Relaxed structures: PtZrMoSe6

In PtZrMoSe6, every Pt atom was replaced by Pd or Sn. Each began in the structure of PtZrMoSe6, and the atoms and the lattice relaxed within its symmetry.

PtZrMoSe6 (P3m1), unstable to distortion according to a learned potential, relaxed in rVV10:
{"group": "P3m1", "cell": {"a": 3.695, "c": 17.677}, "sites": [["Mo", "1a", 0, 0, 0.0077], ["Pt", "1a", 0, 0, 0.3287], ["Se", "1b", "1/3", "2/3", 0.0951], ["Se", "1b", "1/3", "2/3", 0.4071], ["Se", "1b", "1/3", "2/3", 0.7573], ["Se", "1c", "2/3", "1/3", 0.2505], ["Se", "1c", "2/3", "1/3", 0.5697], ["Se", "1c", "2/3", "1/3", 0.9204], ["Zr", "1a", 0, 0, 0.6635]]}

PdZrMoSe6 (P3m1), unstable to distortion according to a learned potential, relaxed in rVV10:
{"group": "P3m1", "cell": {"a": 3.683, "c": 17.639}, "sites": [["Mo", "1a", 0, 0, 0.0083], ["Pd", "1a", 0, 0, 0.3284], ["Se", "1b", "1/3", "2/3", 0.0964], ["Se", "1b", "1/3", "2/3", 0.4073], ["Se", "1b", "1/3", "2/3", 0.7575], ["Se", "1c", "2/3", "1/3", 0.2498], ["Se", "1c", "2/3", "1/3", 0.5687], ["Se", "1c", "2/3", "1/3", 0.9206], ["Zr", "1a", 0, 0, 0.6631]]}

SnZrMoSe6 (P3m1), unstable to distortion according to a learned potential, relaxed in r2SCAN+rVV10:
{"group": "P3m1", "cell": {"a": 3.677, "c": 18.457}, "sites": [["Mo", "1a", 0, 0, 0.9995], ["Se", "1b", "1/3", "2/3", 0.0807], ["Se", "1b", "1/3", "2/3", 0.4169], ["Se", "1b", "1/3", "2/3", 0.7593], ["Se", "1c", "2/3", "1/3", 0.2408], ["Se", "1c", "2/3", "1/3", 0.5839], ["Se", "1c", "2/3", "1/3", 0.9183], ["Sn", "1a", 0, 0, 0.329], ["Zr", "1a", 0, 0, 0.6715]]}

SnZrMoSe6 (P3m1), unstable to distortion according to a learned potential, relaxed in rVV10:
{"group": "P3m1", "cell": {"a": 3.738, "c": 18.377}, "sites": [["Mo", "1a", 0, 0, 0.9998], ["Se", "1b", "1/3", "2/3", 0.0828], ["Se", "1b", "1/3", "2/3", 0.4196], ["Se", "1b", "1/3", "2/3", 0.7605], ["Se", "1c", "2/3", "1/3", 0.2378], ["Se", "1c", "2/3", "1/3", 0.5823], ["Se", "1c", "2/3", "1/3", 0.917], ["Sn", "1a", 0, 0, 0.3289], ["Zr", "1a", 0, 0, 0.6712]]}
